Relaxed structures: CsGaP

Films of CsGaP with (100) faces were cut to different thicknesses. Each has the bulk's composition, and bare surfaces. Indices refer to the conventional cell of the ordered crystal (Immm). The in-plane lattice was held at the bulk's, and all atoms relaxed.

The (100) surface of CsGaP (Immm), 3.8 Å film, relaxed in r2SCAN:
12
Lattice="9.675 0 0 0 10.6954 0 0 0 14.9173" pbc="T T F"
Ga 1.176 5.348 5.728
Ga 8.499 5.348 5.728
Cs 4.838 2.573 6.356
Cs 4.838 8.123 6.356
P 2.743 5.348 7.101
P 6.932 5.348 7.101
P 2.095 0 7.816
P 7.58 0 7.816
Cs 0 2.775 8.561
Cs 0 7.92 8.561
Ga 3.661 0 9.189
Ga 6.014 0 9.189

The (100) surface of CsGaP (Immm), 3.8 Å film, relaxed in PBEsol:
12
Lattice="9.4302 0 0 0 10.4897 0 0 0 14.9173" pbc="T T F"
Ga 1.177 5.245 5.728
Ga 8.253 5.245 5.728
Cs 4.715 2.494 6.37
Cs 4.715 7.996 6.37
P 2.728 5.245 7.133
P 6.702 5.245 7.133
P 1.987 0 7.784
P 7.443 0 7.784
Cs 0 2.751 8.547
Cs 0 7.738 8.547
Ga 3.538 0 9.189
Ga 5.892 0 9.189

The (100) surface of CsGaP (Immm), 5.8 Å film, relaxed in r2SCAN:
18
Lattice="9.675 0 0 0 10.6954 0 0 0 16.8346" pbc="T T F"
Cs 4.838 3.293 6.068
Cs 4.838 7.402 6.068
Ga 1.489 5.348 6.245
Ga 8.186 5.348 6.245
P 3.627 0 6.275
P 6.048 0 6.275
Ga 3.285 0 8.417
Ga 6.39 0 8.417
Cs 0 2.379 8.417
P 2.258 5.348 8.417
P 7.417 5.348 8.417
Cs 0 8.316 8.417
P 3.627 0 10.56
P 6.048 0 10.56
Ga 1.489 5.348 10.59
Ga 8.186 5.348 10.59
Cs 4.838 3.293 10.767
Cs 4.838 7.402 10.767

The (100) surface of CsGaP (Immm), 5.8 Å film, relaxed in PBEsol:
18
Lattice="9.4302 0 0 0 10.4897 0 0 0 16.8346" pbc="T T F"
Cs 4.715 3.246 6.098
Cs 4.715 7.244 6.098
Ga 1.447 5.245 6.234
Ga 7.983 5.245 6.234
P 3.52 0 6.262
P 5.911 0 6.262
Ga 3.219 0 8.417
Ga 6.212 0 8.417
Cs 0 2.359 8.417
P 2.219 5.245 8.417
P 7.211 5.245 8.417
Cs 0 8.131 8.417
P 3.52 0 10.573
P 5.911 0 10.573
Ga 1.447 5.245 10.6
Ga 7.983 5.245 10.6
Cs 4.715 3.246 10.736
Cs 4.715 7.244 10.736

The (100) surface of CsGaP (Immm), 7.7 Å film, relaxed in r2SCAN:
24
Lattice="9.675 0 0 0 10.6954 0 0 0 18.7518" pbc="T T F"
Ga 1.485 5.348 4.682
Ga 8.19 5.348 4.682
Cs 4.838 2.5 6.522
Cs 4.838 8.195 6.522
P 2.514 5.348 6.7
P 7.161 5.348 6.7
Cs 0 2.565 7.623
Cs 0 8.13 7.623
P 2.527 0 7.755
P 7.148 0 7.755
Ga 2.397 5.348 8.903
Ga 7.278 5.348 8.903
Ga 2.44 0 9.849
Ga 7.235 0 9.849
P 2.311 5.348 10.997
P 7.364 5.348 10.997
Cs 4.838 2.783 11.129
Cs 4.838 7.913 11.129
P 2.324 0 12.052
P 7.351 0 12.052
Cs 0 2.847 12.23
Cs 0 7.848 12.23
Ga 3.353 0 14.07
Ga 6.322 0 14.07

The (100) surface of CsGaP (Immm), 7.7 Å film, relaxed in PBEsol:
24
Lattice="9.4302 0 0 0 10.4897 0 0 0 18.7518" pbc="T T F"
Ga 1.431 5.245 4.661
Ga 7.999 5.245 4.661
Cs 4.715 2.444 6.543
Cs 4.715 8.045 6.543
P 2.465 5.245 6.684
P 6.965 5.245 6.684
Cs 0 2.532 7.642
Cs 0 7.957 7.642
P 2.458 0 7.753
P 6.972 0 7.753
Ga 2.362 5.245 8.896
Ga 7.068 5.245 8.896
Ga 2.353 0 9.856
Ga 7.077 0 9.856
P 2.257 5.245 10.999
P 7.174 5.245 10.999
Cs 4.715 2.713 11.11
Cs 4.715 7.777 11.11
P 2.25 0 12.067
P 7.181 0 12.067
Cs 0 2.801 12.208
Cs 0 7.689 12.208
Ga 3.284 0 14.091
Ga 6.146 0 14.091
